Crystal record: RbYTiO4 (I4mm)

RbYTiO4 was derived from KLaTiO4 (I4mm; itself made from Sr2TiO4 by substitution) by replacing K by Rb, then replacing La by Y.

PBEsol: plane-wave DFT (VASP), gave the structure
G0W0@PBE: many-body GW (VASP), at the PBEsol geometry
MACE-MPA-0: machine-learned potential, relaxed for itself
r2SCAN: meta-GGA DFT (VASP), relaxed for itself

Computing times, on virtual CPUs of a shared server
Method | k-points | One run
PBEsol (VASP) | 7×7×7 | 95 s on 1 CPU
r2SCAN (VASP) | 7×7×7 | 4.4 min on 1 CPU
HSE06 (VASP) | 4×4×4 | 6.7 min on 8 CPUs
G0W0@PBE (VASP) | 3×3×3 | 6.9 min on 16 CPUs
MACE-MPA-0 | n/a | under 1 s on 1 CPU
One run is the wall time to compute the 7-atom cell from scratch, at fixed geometry with those k-points, plus any analysis of its bands, orbitals and charges, which differs between methods.

A machine-learned potential finds that this structure, once disturbed, distorts and gains at least 92 meV per atom. The G0W0@PBE gap is rough, as its k-mesh is coarse.

The crystal is tetragonal, I4mm (No. 107), with a = 3.563 Å, c = 17.156 Å. Its sites are O 2a (0, 0, 0.1158), 2a (0, 0, 0.8473), 4b (0, 1/2, 0.4750); Rb 2a (0, 0, 0.6828); Ti 2a (0, 0, 0.0147); Y 2a (0, 0, 0.3894). Rb has 5 O at 2.77 to 2.82 Å; Y has 8 O at 2.31 to 2.62 Å; Ti has 5 O at 1.73 to 1.91 Å.

Property | Method and value
Band gap (eV) | PBEsol gives 2.45, G0W0@PBE gives 4.50, r2SCAN gives 2.87
Formation energy (eV/atom) | PBEsol gives −2.919, MACE-MPA-0 gives −2.954
Volume per atom (Å³) | PBEsol gives 15.55, MACE-MPA-0 gives 16.24, r2SCAN gives 15.89
Mean electronic permittivity | PBEsol gives 4.09
Highest TO phonon at Γ (cm⁻¹) | PBEsol gives 871, MACE-MPA-0 gives 860

In PBEsol the gap is indirect; the valence edge is mainly O p; the conduction edge is mainly Ti d.

At 0 K, PBEsol finds it unstable, with imaginary vibration at the zone centre (down to 131i cm⁻¹).